Hexagonal Ni6Sn4C from first principles

The starting structure is that of Rh6BSn4 (P63/mmc), with Rh replaced by Ni, and B replaced by C.

VASP relaxed the atoms and the lattice in PBE, with PBE PAW potentials (C, Ni_pv, Sn_d), a 520 eV cutoff, Gaussian smearing of 0.1 eV and 6×6×2 k-points along the computed cell's own vectors. The spins are collinear and spin–orbit coupling is left out, so no moment has an orbital part. An atom's moment is the part within a sphere round it, so the atoms' moments needn't add up to the cell's.

Computing times, on virtual CPUs of a shared Intel Xeon server
Method | k-points | Work | Runs | Total CPU time
PBE (VASP) | 6×6×2 | 1 cell of 22 atoms, relaxed | 5 | 4.3 h
A total includes any relaxation, mostly from another method's geometry, and further runs for band edges, spin states, other properties or references, whose cells and meshes can differ.

The PBE formation energy is against the pure elements, each relaxed by the same method, and has no fitted corrections. In a test on known compounds, such values lay typically 0.05 eV per atom from measured enthalpies, and over 0.18 in one case of ten. It doesn't show whether the crystal is stable against other compounds.

The crystal is hexagonal (P63/mmc). Its 22-atom cell in extended XYZ format, in Å:
22
Lattice="5.4091 0 0 -2.7046 4.6845 0 0 0 12.9658" pbc="T T T"
C 0 0 0
C 0 0 6.483
Ni -1.356 3.906 11.879
Ni 0 1.558 11.879
Ni 1.356 3.906 11.879
Ni 1.349 0.779 5.396
Ni 4.06 0.779 1.087
Ni 4.06 0.779 5.396
Ni -1.356 3.906 7.57
Ni 1.349 0.779 1.087
Ni 2.705 3.127 1.087
Ni 0 1.558 7.57
Ni 1.356 3.906 7.57
Ni 2.705 3.127 5.396
Sn 0 0 3.241
Sn 0 0 9.724
Sn 2.705 1.561 3.241
Sn 0 3.123 9.724
Sn 2.705 1.561 11.729
Sn 0 3.123 5.246
Sn 0 3.123 1.237
Sn 2.705 1.561 7.72

Spin moments in μB, in the same order of atoms:
PBE: 0.00 0.00 0.00 0.00 0.00 0.00 0.00 0.00 0.00 0.00 0.00 0.00 0.00 0.00 0.00 0.00 0.00 0.00 0.00 0.00 0.00 0.00

Property | Method and value
Net spin moment of the 22-atom cell | PBE gives 0.00 μB
Formation energy | PBE gives −0.127 eV/atom
Volume | PBE gives 14.93 Å³ per atom

In PBE the state given has no atom with a moment of 0.1 μB or more, and no gap or one of under 0.1 eV. Its spins started with sizes of 1.5 μB on Ni. The crystal was first relaxed from a start with parallel spins, and two other patterns of signs were then tried at that geometry. Both ended with much the same moments as the first. An order that wasn't tried may lie lower. The relaxation kept the symmetry of the atoms and their starting spins. Any distortions of under 0.02 Å were then averaged out.